Relaxed structures: NbS2

One point defect at a time was put into a sheet of NbS2: S vacancy; Nb vacancy. The perfect cell has 36 atoms. Its lattice was held, and the atoms relaxed.

A neutral S vacancy in a sheet of NbS2, 36-atom cell, relaxed in PBE (GPAW):
35
Lattice="0 11.6862 0 -10.1205 -5.8431 0 0 0 15.9554" pbc="T T F"
S -3.361 -1.94 6.383
S -6.52 -1.816 6.407
S -8.434 0.96 6.383
S -5.048 0.981 6.383
S -6.759 3.903 6.383
S -3.601 4.027 6.407
S -5.073 6.824 6.383
S -1.687 6.803 6.383
S 0 9.476 6.407
S -8.496 -4.833 6.633
S -1.624 1.01 6.633
S 0 3.823 6.633
Nb -8.068 -2.71 7.793
Nb -2.052 3.133 7.793
Nb 0 11.264 7.793
Nb -3.524 -0.087 7.993
Nb -6.785 0.221 8.018
Nb -8.224 2.844 8.018
Nb -5.233 2.778 8.018
Nb -6.596 5.756 7.993
Nb 0 6.017 7.993
Nb -3.336 6.064 8.018
Nb -4.888 8.622 8.018
Nb -1.897 8.687 8.018
S -6.783 -3.891 9.467
S -8.448 -1.007 9.467
S -5.099 -0.996 9.497
S -1.665 -0.945 9.467
S -3.338 1.952 9.467
S -5.021 4.847 9.497
S -1.673 4.836 9.467
S -8.455 4.898 9.467
S 0 7.836 9.497
S -6.747 1.948 9.748
S -3.374 7.791 9.748

A neutral Nb vacancy in a sheet of NbS2, 36-atom cell, relaxed in PBE (GPAW):
35
Lattice="0 11.6862 0 -10.1205 -5.8431 0 0 0 15.9554" pbc="T T F"
S -8.441 0.957 6.401
S -6.793 3.855 6.432
S -8.39 6.763 6.443
S -1.662 6.861 6.445
S -0.079 9.732 6.444
S -10.063 -1.969 6.456
S -6.748 -1.919 6.471
S -3.401 -1.873 6.454
S -5.13 0.977 6.477
S -1.685 1.052 6.476
S -3.363 3.892 6.506
S -5.056 6.808 6.55
Nb -8.324 -3.179 7.891
Nb -3.3 0.258 7.9
Nb -8.714 2.91 7.89
Nb -3.206 5.83 7.903
Nb -5.068 -2.925 7.986
Nb -5.084 2.922 7.99
Nb -0.012 5.848 7.987
Nb -6.939 0.008 8.068
Nb -1.431 2.94 8.082
Nb -6.852 5.593 8.079
Nb -1.818 9.029 8.084
S -5.091 -0.96 9.42
S -10.067 -3.878 9.532
S -8.485 -1.012 9.53
S -1.757 -0.912 9.531
S -6.788 1.954 9.472
S -3.356 1.999 9.54
S -8.465 4.799 9.501
S -5.019 4.873 9.496
S -6.745 7.723 9.522
S -3.397 7.767 9.504
S -0.082 7.819 9.52
S -1.705 4.894 9.573
